Orthorhombic MnRuPd2 from first principles

MnRuPd2 was derived from MnCoPd2 (Pmmm; itself made from NiFe by substitution) by replacing Co by Ru.

How was it computed?
PBE: plane-wave DFT (VASP), gave the structure
PET-OMat-S: machine-learned potential, relaxed for itself

Computing times, on virtual CPUs of a shared server
Method | k-points | One run
PBE (VASP) | 13×10×7 | 2.7 min on 2 CPUs
r2SCAN (VASP) | 13×10×7 | 30 min on 8 CPUs
PET-OMat-S | n/a | under 1 s on 1 CPU
One run is the wall time to compute the 4-atom cell from scratch, at fixed geometry with those k-points, plus any analysis of its bands, orbitals and charges, which differs between methods.

The density of states is a broadened average over interpolated bands, and can be 20% or more from the value at the Fermi level itself. The formation energy's elemental references include antiferromagnetic fcc Mn. The Fermi velocity is from interpolated bands, which at times puts it 10 to 20% too low. Bulk MnRuPd2 was computed with parallel spins. At its relaxed geometry under PBE, the lower of two antiparallel starts ends about 80 meV per magnetic atom lower, so the moment, gap and stability given are not the ground state's.

Where are the atoms?
Orthorhombic, Pmmm (No. 47), with a = 2.759 Å, b = 3.890 Å, c = 5.444 Å
Mn 1c (0, 0, 1/2)
Ru 1a (0, 0, 0)
Pd 2t (1/2, 1/2, 0.247)

What is known of its stability?
At 0 K, PET-OMat-S finds it unstable, with imaginary vibration in a supercell of 64 atoms (down to 58i cm⁻¹). In PBE it is unstable against its elements.

What does the calculation predict?
Property | Method and value
Formation energy (eV/atom) | PBE gives 0.061, PET-OMat-S gives 0.068
Spin moment per atom (μB) | PBE gives 0.90
Volume per atom (Å³) | PBE gives 14.60, PET-OMat-S gives 14.65
Bulk modulus (GPa) | PET-OMat-S gives 170
Density of states at E_F (states/eV per atom) | PBE gives 1.12
Mean Fermi velocity (10⁵ m/s) | PBE gives 2.6

It has no band gap in PBE, and the states at the Fermi level are mainly Ru d and Pd d.